Relaxed structures: Fe2Ir3Zn

Films of Fe2Ir3Zn with (110) faces were cut to different thicknesses. Each has the bulk's composition, and bare surfaces. The in-plane lattice was held at the bulk's, and all atoms relaxed.

The (110) surface of Fe2Ir3Zn (P4/mmm), 3.8 Å film, spin-polarized, relaxed in PBEsol:
12
Lattice="10.7148 0 0 0 3.7877 0 0 0 14.8938" pbc="T T F"
Zn 5.357 1.894 6.215
Ir 0 0 6.613
Ir 3.614 0 6.558
Ir 7.101 0 6.558
Fe 1.856 1.894 6.651
Fe 8.859 1.894 6.651
Fe 1.856 0 8.242
Fe 8.859 0 8.242
Ir 0 1.894 8.281
Ir 3.614 1.894 8.336
Ir 7.101 1.894 8.336
Zn 5.357 0 8.679

The (110) surface of Fe2Ir3Zn (P4/mmm), 5.7 Å film, spin-polarized, relaxed in PBEsol:
18
Lattice="10.7148 0 0 0 3.7877 0 0 0 16.7877" pbc="T T F"
Zn 5.357 1.894 6.255
Ir 3.517 0 6.544
Ir 7.198 0 6.544
Ir 0 0 6.607
Fe 1.802 1.894 6.601
Fe 8.913 1.894 6.601
Fe 1.79 0 8.394
Zn 5.357 0 8.394
Fe 8.925 0 8.394
Ir 0 1.894 8.394
Ir 3.503 1.894 8.394
Ir 7.212 1.894 8.394
Ir 0 0 10.181
Ir 3.517 0 10.244
Ir 7.198 0 10.244
Fe 1.802 1.894 10.186
Fe 8.913 1.894 10.186
Zn 5.357 1.894 10.533

The (110) surface of Fe2Ir3Zn (P4/mmm), 7.6 Å film, spin-polarized, relaxed in PBEsol:
24
Lattice="10.7148 0 0 0 3.7877 0 0 0 18.6815" pbc="T T F"
Zn 5.357 1.894 6.27
Ir 3.494 0 6.527
Ir 7.221 0 6.527
Ir 0 0 6.621
Fe 1.785 1.894 6.605
Fe 8.93 1.894 6.605
Zn 5.357 0 8.347
Fe 1.791 0 8.405
Fe 8.924 0 8.405
Ir 0 1.894 8.42
Ir 3.476 1.894 8.397
Ir 7.239 1.894 8.397
Ir 0 0 10.261
Ir 3.476 0 10.285
Ir 7.239 0 10.285
Fe 1.791 1.894 10.276
Zn 5.357 1.894 10.335
Fe 8.924 1.894 10.276
Fe 1.785 0 12.076
Fe 8.93 0 12.076
Ir 0 1.894 12.06
Ir 3.494 1.894 12.154
Ir 7.221 1.894 12.154
Zn 5.357 0 12.412
